Relaxed structures: Sn2S3

The amount of Bi in Sn2S3 was varied, by putting it in place of one Sn atom (site 1 of 2) in cells of 40 and 20 atoms. In each cell the atoms and the lattice relaxed.

Sn2S3 (Pnma), relaxed in PBEsol:
{"group": "Pnma", "cell": {"a": 8.774, "b": 3.779, "c": 13.796}, "sites": [["S", "4c", 0.0168, 0.25, 0.891], ["S", "4c", 0.1565, 0.25, 0.4917], ["S", "4c", 0.2068, 0.75, 0.7139], ["Sn", "4c", 0.0067, 0.25, 0.6679], ["Sn", "4c", 0.1675, 0.25, 0.0511]]}

Bi substituting for Sn (site 1 of 2) in Sn2S3 (Pnma), 6.25% Bi, relaxed in PBEsol:
40
Lattice="0 0 -7.6017 -0.0802 8.792 0 13.757 -0.1231 3.8008" pbc="T T T"
S 0.064 5.75 -6.665
Sn 0.667 1.498 -6.646
S 2.91 2.622 -6.645
S 9.969 1.593 -4.751
Bi 7.587 2.842 -4.751
S 5.194 4.297 -4.751
Sn 2.32 4.385 -4.751
S 6.93 7.349 -4.751
S 1.449 8.687 -4.751
Sn 4.53 8.661 -4.751
Sn 0.667 1.498 -2.856
S 2.91 2.622 -2.857
Sn 9.207 -0.031 -2.829
S 12.269 -0.014 -2.831
Sn 11.368 4.34 -2.845
S 0.064 5.75 -2.837
Sn 6.086 5.8 -2.84
S 3.849 6.969 -2.841
S 6.746 1.182 -2.736
S 8.341 4.545 -2.713
S 9.822 1.741 -0.95
Sn 7.539 2.846 -0.95
S 13.588 2.904 -0.95
S 5.289 4.174 -0.95
Sn 2.289 4.355 -0.95
S 10.791 6.089 -0.95
Sn 13.047 7.181 -0.95
S 6.865 7.35 -0.95
S 1.418 8.684 -0.95
Sn 4.529 8.731 -0.95
S 6.746 1.182 0.836
S 8.341 4.545 0.813
Sn 9.207 -0.031 0.929
S 12.269 -0.014 0.93
Sn 11.368 4.34 0.944
Sn 6.086 5.8 0.94
S 3.849 6.969 0.94
S 13.606 2.914 2.851
S 10.75 6.078 2.851
Sn 13.006 7.194 2.851

Bi substituting for Sn (site 1 of 2) in Sn2S3 (Pnma), 12.5% Bi, relaxed in PBEsol:
20
Lattice="0 0 -3.8062 0.1066 -9.0019 0 -13.6084 0.1672 0" pbc="T T T"
Sn -4.362 -8.908 -2.855
S -1.356 -8.92 -2.855
S -6.873 -7.842 -2.855
Sn -12.871 -7.281 -2.855
S -10.651 -6.115 -2.855
Sn -2.298 -4.335 -2.855
S -5.252 -4.183 -2.855
S -13.424 -2.904 -2.855
Sn -7.502 -2.912 -2.855
S -9.706 -1.668 -2.855
S -3.684 -7.229 -0.952
Bi -6.078 -5.983 -0.952
S -0.127 -5.932 -0.952
Sn -11.286 -4.384 -0.952
S -8.421 -4.423 -0.952
S -2.857 -2.589 -0.952
Sn -0.589 -1.491 -0.952
S -6.652 -1.385 -0.952
Sn -8.945 0.011 -0.952
S -12.083 0.125 -0.952
